Crystal record: Ba5Sb2O2 (C2/m)

This crystal was built from Ba5Bi2O2 (C2/m) by replacing Bi by Sb.

HSE06: hybrid DFT (VASP), gave the structure
r2SCAN: meta-GGA DFT (VASP), relaxed for itself
MACE-MPA-0: machine-learned potential, relaxed for itself
DD-r2SCANH: dielectric-dependent hybrid DFT (VASP), at the HSE06 geometry

Computing times, on virtual CPUs of a shared AMD EPYC server
Method | k-points | One run
HSE06 (VASP) | 3×3×2 | 7.9 min on 16 CPUs
r2SCAN (VASP) | 5×5×3 | 5.1 min on 6 CPUs
HLE17 (VASP) | 5×5×3 | 13 min on 2 CPUs
DD-r2SCANH (VASP) | 3×3×2 | 3.5 min on 12 CPUs
MACE-MPA-0 | n/a | under 1 s on 1 CPU
One run is the wall time to compute the 9-atom cell from scratch, at fixed geometry with those k-points, plus any analysis of its bands, orbitals and charges, which differs between methods. One run of DD-r2SCANH (VASP) leaves out the run for its permittivity. Semilocal runs correct the energies, forces and stresses of HSE06 (VASP) for a coarse k-mesh, and a single run's time leaves them out.

The DD-r2SCANH k-mesh misses a band edge, which was reached by a step of 0.11 eV along the r2SCAN bands. Spin-orbit coupling is left out of the properties listed below, though the crystal holds Sb. DD-r2SCANH is a dielectric-dependent global hybrid on r2SCAN, whose share of exact exchange is 1/ε∞. By the cell's electronic permittivity in PBEsol, 1/ε∞ is 11.5%. The HSE06 k-mesh is coarse, which can put its gap about 0.05 eV off.

The crystal is monoclinic (C2/m). Its primitive cell in extended XYZ format, in Å:
9
Lattice="7.1654 -2.7981 -0.0686 7.1654 2.7981 -0.0686 -2.2748 0 7.7002" pbc="T T T"
O 0.281 0 6.821
O 11.775 0 0.742
Ba 0 0 0
Ba 0.817 0 4.382
Ba 11.239 0 3.181
Ba 4.557 0 0.687
Ba 7.499 0 6.876
Sb 4.14 0 5.348
Sb 7.916 0 2.215

Band gap (eV): HSE06 gives 1.59, r2SCAN gives 1.33, DD-r2SCANH gives 1.82
Formation energy (eV/atom): HSE06 gives −1.811, r2SCAN gives −1.937, MACE-MPA-0 gives −1.705
Volume per atom (Å³): HSE06 gives 34.21, r2SCAN gives 34.25, MACE-MPA-0 gives 34.99
Bulk modulus (GPa): MACE-MPA-0 gives 27
Harmonic-mean electron mass (m_e): r2SCAN gives 0.866

In HSE06 the gap is indirect. Local-orbital PBEsol+D3 in the program SIESTA disagrees on the harmonic-mean electron mass, giving 0.591 m_e.

At 0 K, MACE-MPA-0 finds no imaginary vibration in a supercell of 72 atoms.